Trigonal Pb2Si5C5Sn2 from first principles

This crystal was built from Ge2Si5C5Sn2 (R3m; itself made from SiC by substitution) by replacing Ge by Pb.

Method
VASP relaxed the cell in r2SCAN, with PBE PAW potentials (C, Si, Sn_d, Pb_d), a 520 eV cutoff, Gaussian smearing of 0.1 eV. A copy was also relaxed with PBEsol (VASP) and the machine-learned potential MACE-MPA-0.

Computing times, on virtual CPUs of a shared Intel Xeon server
Method | k-points | One run
r2SCAN (VASP) | 10×10×10 | 3.8 min on 16 CPUs
PBEsol (VASP) | 10×10×10 | 2.6 min on 12 CPUs
rMS-RPBEl (VASP) | 10×10×10 | 4.9 min on 12 CPUs
MACE-MPA-0 | n/a | under 1 s on 1 CPU
One run is the wall time to compute the 14-atom cell from scratch, at fixed geometry with those k-points, plus any analysis of its bands, orbitals and charges, which differs between methods.

An atom moved by 1.2 Å as the cell relaxed, so its bonds may not be those that it was built with. The cell's proportions changed by 33% as it relaxed. A machine-learned potential finds that this structure, once disturbed, distorts and gains at least 40 meV per atom. The formation energy's elemental references include diamond-cubic C. The density of states is a broadened average over interpolated bands, and can be 20% or more from the value at the Fermi level itself.

Structure
data_Pb2Si5C5Sn2
_symmetry_space_group_name_H-M 'R3m'
_symmetry_Int_Tables_number 160
_cell_length_a 3.253
_cell_length_b 3.253
_cell_length_c 78.396
_cell_angle_alpha 90
_cell_angle_beta 90
_cell_angle_gamma 120
loop_
_atom_site_label
_atom_site_fract_x
_atom_site_fract_y
_atom_site_fract_z
C1 0 0 0.9872
C2 0 0 0.2891
C3 0 0 0.5826
C4 0 0 0.1383
C5 0 0 0.4315
Si1 0 0 0.9632
Si2 0 0 0.5594
Si3 0 0 0.8123
Si4 0 0 0.4083
Si5 0 0 0.6617
Pb1 0 0 0.8482
Pb2 0 0 0.6974
Sn1 0 0 0.261
Sn2 0 0 0.11

Properties
Property | r2SCAN | PBEsol | MACE-MPA-0
Formation energy (eV/atom) | 0.465 | 0.478 | 0.434
Volume per atom (Å³) | 17.10 | 16.64 | 17.56
Density of states within 0.4 eV of E_F (states/eV per atom) | 0.21 | 0.26 | n/a

It has no band gap in r2SCAN.

Stability
At 0 K, MACE-MPA-0 finds it unstable, with imaginary vibration in a supercell of 56 atoms (down to 224i cm⁻¹). In r2SCAN it is unstable against its elements.